Crystal record: LaNi4Pd (Cmmm)

This crystal was derived from LaNi5 (P6/mmm) by replacing 20% of the Ni by Pd in an ordered pattern.

Method
Structure relaxed by r2SCAN in the program VASP. Also run on that structure: optB86b-vdW (VASP). Relaxed separately: PBEsol (Quantum ESPRESSO) and the machine-learned potential MACE-MPA-0.

Computing times, on virtual CPUs of a shared Intel Xeon server
Method | k-points | One run
r2SCAN (VASP) | 9×9×9 | not given
PBEsol (Quantum ESPRESSO) | 9×9×9 | 4.5 min on 16 CPUs
optB86b-vdW (VASP) | 9×9×9 | not given
SCAN (VASP) | 9×9×9 | not given
MACE-MPA-0 | n/a | under 1 s on 1 CPU
One run is the wall time to compute the 6-atom cell from scratch, at fixed geometry with those k-points, plus any analysis of its bands, orbitals and charges, which differs between methods.

r2SCAN tends to overstate a metal's moments. The density of states is a broadened average over interpolated bands, and can be 20% or more from the value at the Fermi level itself. The spins were started parallel, and another order may lie lower.

Properties
Property | r2SCAN | PBEsol | MACE-MPA-0 | optB86b-vdW
Formation energy (eV/atom) | −0.341 | −0.330 | −0.359 | n/a
Spin moment per atom (μB) | 0.26 | 0.20 | n/a | 0.16
Volume per atom (Å³) | 14.88 | 14.53 | 15.37 | n/a
Bulk modulus (GPa) | n/a | n/a | 117 | n/a
Density of states within 0.4 eV of E_F (states/eV per atom) | 0.91 | 1.20 | n/a | 1.25

It has no band gap in r2SCAN, and the states at the Fermi level are mainly Ni d.

Stability
At 0 K, MACE-MPA-0 finds no imaginary vibration in a supercell of 48 atoms. Its r2SCAN energy of mixing from LaNi5 and LaPd5 in the P6/mmm structure is −20 meV/atom.

Structure
The crystal is orthorhombic (Cmmm). Its primitive cell in POSCAR format:
LaNi4Pd
1.0
5.1792 0.1783 0
-2.4352 4.2179 0
0 0 4.0059
Pd Ni La
1 4 1
Direct
0 0.5 0.5
0.3764 0.6882 0
0.6236 0.3118 0
0.5 0 0.5
0.5 0.5 0.5
0 0 0